Tetragonal NaNi2F6 from first principles

The starting structure is that of LiV2F6 (P42/mnm), with V replaced by Ni, and Li replaced by Na.

VASP relaxed the atoms and the lattice in PBE+U, with PBE PAW potentials (F, Na_pv, Ni_pv), a 520 eV cutoff, Gaussian smearing of 0.05 eV, U = 6.2 eV on Ni d and 5×5×3 k-points along the computed cell's own vectors. r2SCAN was run once at that geometry, with no U, from the same starting spins. The spins are collinear and spin–orbit coupling is left out, so no moment has an orbital part. An atom's moment is the part within a sphere round it, so the atoms' moments needn't add up to the cell's. In a test, such moments on V to Ni lay typically 0.2 to 0.4 μB from measured ordered moments. In a test, a search of spin orders like the one below ended with antiparallel spins for three in four known antiferromagnets, and with parallel ones for seven in eight ferromagnets.

Computing times, on virtual CPUs of a shared server
Method | k-points | Work | Runs | Total CPU time
PBE+U (VASP) | 5×5×3 | 1 cell of 18 atoms, relaxed | 23 | 16 h
r2SCAN (VASP) | 5×5×3 | 1 cell of 18 atoms, fixed geometry | 1 | 2.1 h
A total includes any relaxation, mostly from another method's geometry, and further runs for band edges, spin states, other properties or references, whose cells and meshes can differ.

The PBE+U formation energy is against the pure elements, each relaxed by the same method but with no U on Ni. It includes the fitted corrections of Wang et al. (2021) that the Materials Project uses: −0.462 eV for each F and −2.541 eV for each Ni. In a test on known compounds, such values lay typically 0.05 eV per atom from measured enthalpies, and over 0.18 in one case of ten. It doesn't show whether the crystal is stable against other compounds.

The crystal is tetragonal (P42nm). Its 18-atom cell in extended XYZ format, in Å:
18
Lattice="4.8034 0 0 0 4.8034 0 0 0 9.4061" pbc="T T T"
F 3.376 3.364 6.456
F 1.429 1.417 6.456
F 1.547 1.535 9.327
F 0.856 3.937 4.624
F 3.949 0.844 4.624
F 3.258 3.246 9.327
F 1.352 1.34 3.003
F 1.051 3.742 7.706
F 3.753 1.04 7.706
F 3.83 0.963 1.753
F 0.974 3.819 1.753
F 3.453 3.441 3.003
Na 2.402 2.391 4.69
Na 0.001 4.792 9.393
Ni 0.001 4.792 6.275
Ni 2.402 2.391 1.572
Ni 2.402 2.391 7.82
Ni 0.001 4.792 3.117

Spin moments in μB, in the same order of atoms:
PBE+U: −0.07 −0.07 −0.12 0.12 0.12 −0.12 0.09 −0.09 −0.09 0.07 0.07 0.09 0.00 0.00 1.83 −1.83 −2.32 2.32
r2SCAN: −0.05 −0.05 −0.14 0.14 0.14 −0.14 0.08 −0.08 −0.08 0.05 0.05 0.08 0.00 0.00 1.82 −1.82 −2.14 2.13

Net spin moment of the 18-atom cell: PBE+U gives 0.00 μB, r2SCAN gives 0.00 μB
Formation energy: PBE+U gives −2.312 eV/atom
Volume: PBE+U gives 12.06 Å³ per atom

In PBE+U the state given has antiparallel spins that cancel, and a gap at the computed k-points. Its spins started with sizes of 3 μB on Ni. The crystal was first relaxed from a start with parallel spins, and two other patterns of signs were then tried at that geometry. The lower lay 1 meV per atom of Ni below the first state, so it was relaxed in its turn and was taken further. The first had parallel spins, with a net moment of 10.00 μB for this cell. So small a difference leaves the true order open. The same was done from low starting moments on Ni, which ended 30 meV per atom higher, with up to 1.6 μB on Ni. While the symmetry was kept, the lowest of these states had partly filled d levels and no gap. So it was relaxed again with no symmetry, which lets the d orbitals fill otherwise. That lowered it by 56 meV per atom, and gave the structure and values here. The orders weren't compared again. Any distortions of under 0.02 Å were then averaged out. The crystal started in the space group P42/mnm and ended in P42nm. That change may belong to this one state at 0 K, and need not be seen in a sample.